Relaxed structures: In2GaAl2Sb5

In In2GaAl2Sb5 at 1 GPa, every Sb atom was replaced by P or As. Each began in the structure of In2GaAl2Sb5, and the atoms and the lattice relaxed at 1 GPa within its symmetry.

In2GaAl2Sb5 (R3m), at 1 GPa, relaxed in r2SCAN+D4+SOC:
{"group": "R3m", "cell": {"a": 4.421, "c": 54.273}, "sites": [["Al", "3a", 0, 0, 0.3975], ["Al", "3a", 0, 0, 0.6028], ["Ga", "3a", 0, 0, 0], ["In", "3a", 0, 0, 0.2016], ["In", "3a", 0, 0, 0.7977], ["Sb", "3a", 0, 0, 0.1502], ["Sb", "3a", 0, 0, 0.3486], ["Sb", "3a", 0, 0, 0.5542], ["Sb", "3a", 0, 0, 0.746], ["Sb", "3a", 0, 0, 0.9514]]}

In2GaAl2P5 (R3m), at 1 GPa, relaxed in r2SCAN:
{"group": "R3m", "cell": {"a": 3.971, "c": 48.833}, "sites": [["Al", "3a", 0, 0, 0.3969], ["Al", "3a", 0, 0, 0.6033], ["Ga", "3a", 0, 0, 0.9999], ["In", "3a", 0, 0, 0.2021], ["In", "3a", 0, 0, 0.7972], ["P", "3a", 0, 0, 0.1504], ["P", "3a", 0, 0, 0.3485], ["P", "3a", 0, 0, 0.5552], ["P", "3a", 0, 0, 0.745], ["P", "3a", 0, 0, 0.9515]]}

In2GaAl2P5 (R3m), at 1 GPa, relaxed in PBEsol:
{"group": "R3m", "cell": {"a": 3.959, "c": 48.646}, "sites": [["Al", "3a", 0, 0, 0.397], ["Al", "3a", 0, 0, 0.6033], ["Ga", "3a", 0, 0, 0], ["In", "3a", 0, 0, 0.202], ["In", "3a", 0, 0, 0.7972], ["P", "3a", 0, 0, 0.1503], ["P", "3a", 0, 0, 0.3485], ["P", "3a", 0, 0, 0.5551], ["P", "3a", 0, 0, 0.7451], ["P", "3a", 0, 0, 0.9515]]}

In2GaAl2As5 (R3m), at 1 GPa, relaxed in r2SCAN:
{"group": "R3m", "cell": {"a": 4.112, "c": 50.543}, "sites": [["Al", "3a", 0, 0, 0.3968], ["Al", "3a", 0, 0, 0.6029], ["As", "3a", 0, 0, 0.0486], ["As", "3a", 0, 0, 0.2547], ["As", "3a", 0, 0, 0.445], ["As", "3a", 0, 0, 0.6514], ["As", "3a", 0, 0, 0.8497], ["Ga", "3a", 0, 0, 0.0001], ["In", "3a", 0, 0, 0.2027], ["In", "3a", 0, 0, 0.798]]}

In2GaAl2As5 (R3m), at 1 GPa, relaxed in PBEsol:
{"group": "R3m", "cell": {"a": 4.104, "c": 50.396}, "sites": [["Al", "3a", 0, 0, 0.3968], ["Al", "3a", 0, 0, 0.6028], ["As", "3a", 0, 0, 0.0486], ["As", "3a", 0, 0, 0.2547], ["As", "3a", 0, 0, 0.4451], ["As", "3a", 0, 0, 0.6514], ["As", "3a", 0, 0, 0.8497], ["Ga", "3a", 0, 0, 0], ["In", "3a", 0, 0, 0.2027], ["In", "3a", 0, 0, 0.7981]]}

In2GaAl2As5 (R3m), at 1 GPa, relaxed in r2SCAN+D4+SOC:
{"group": "R3m", "cell": {"a": 4.097, "c": 50.373}, "sites": [["Al", "3a", 0, 0, 0.3968], ["Al", "3a", 0, 0, 0.6029], ["As", "3a", 0, 0, 0.0486], ["As", "3a", 0, 0, 0.2548], ["As", "3a", 0, 0, 0.445], ["As", "3a", 0, 0, 0.6514], ["As", "3a", 0, 0, 0.8497], ["Ga", "3a", 0, 0, 0.0001], ["In", "3a", 0, 0, 0.2027], ["In", "3a", 0, 0, 0.7981]]}
